Relaxed structures: CeCuOS

Films of CeCuOS with (100) faces were cut to different thicknesses. Each has the bulk's composition, and bare surfaces. The in-plane lattice was held at the bulk's, and all atoms relaxed.

The (100) surface of CeCuOS (P4/nmm), 3.8 Å film, spin-polarized, relaxed in PBEsol:
8
Lattice="3.838 0 0 0 8.3274 0 0 0 14.919" pbc="T T F"
S 1.919 7.249 6.185
Cu 0 0.053 6.64
O 0 3.705 6.585
Ce 1.919 2.708 7.191
Ce 0 5.619 7.728
O 1.919 4.623 8.334
Cu 1.919 8.275 8.279
S 0 1.079 8.734

The (100) surface of CeCuOS (P4/nmm), 5.8 Å film, spin-polarized, relaxed in PBEsol:
12
Lattice="3.838 0 0 0 8.3274 0 0 0 16.8381" pbc="T T F"
O 0 3.953 6.441
S 1.919 7.169 6.4
Ce 1.919 2.891 6.622
Cu 0 8.252 6.822
S 0 1.583 8.419
O 1.919 4.25 8.419
Ce 0 5.462 8.419
Cu 1.919 8.125 8.419
Cu 0 8.252 10.016
Ce 1.919 2.891 10.216
O 0 3.953 10.397
S 1.919 7.169 10.438

The (100) surface of CeCuOS (P4/nmm), 7.7 Å film, spin-polarized, relaxed in PBEsol:
16
Lattice="3.838 0 0 0 8.3274 0 0 0 18.7571" pbc="T T F"
O 0 3.788 6.412
S 1.919 7.199 6.49
Ce 1.919 2.695 6.693
Cu 0 8.245 6.887
Ce 0 5.353 8.206
O 1.919 4.125 8.381
Cu 1.919 8.297 8.535
S 0 1.549 8.562
Cu 0 0.031 10.222
S 1.919 6.779 10.195
O 0 4.202 10.376
Ce 1.919 2.974 10.551
Cu 1.919 0.082 11.87
Ce 0 5.633 12.064
S 0 1.129 12.267
O 1.919 4.539 12.345
